Computed properties of WVN2 (P63/mmc)

WVN2 was derived from WMoN2 (P63/mmc; itself made from MoN by substitution) by replacing Mo by V.

Method
Structure relaxed by PBE in the program VASP. Relaxed separately: the machine-learned potential PET-OMat-S.

Computing times, on virtual CPUs of a shared server
Method | k-points | One run
PBE (VASP) | 15×15×3 | 92 s on 1 CPU
PET-OMat-S | n/a | under 1 s on 1 CPU
One run is the wall time to compute the 8-atom cell from scratch, at fixed geometry with those k-points, plus any analysis of its bands, orbitals and charges, which differs between methods.

The density of states is a broadened average over interpolated bands, and can be 20% or more from the value at the Fermi level itself.

Structure
The crystal is hexagonal (P63/mmc). Its primitive cell in extended XYZ format, in Å:
8
Lattice="2.7998 0 0 -1.3999 2.4247 0 0 0 11.1361" pbc="T T T"
N 0 1.616 4.087
N 1.4 0.808 7.05
N 1.4 0.808 9.655
N 0 1.616 1.482
V 0 0 2.784
V 0 0 8.352
W 0 0 5.568
W 0 0 0

Properties
Method | Formation energy (eV/atom) | Volume per atom (Å³) | Bulk modulus (GPa) | Density of states at E_F (states/eV per atom)
PBE | −0.711 | 9.45 | n/a | 0.28
PET-OMat-S | −0.760 | 9.43 | 362 | n/a

It has no band gap in PBE, and the states at the Fermi level are mainly W d and V d.

Stability
At 0 K, PET-OMat-S finds no imaginary vibration in a supercell of 32 atoms.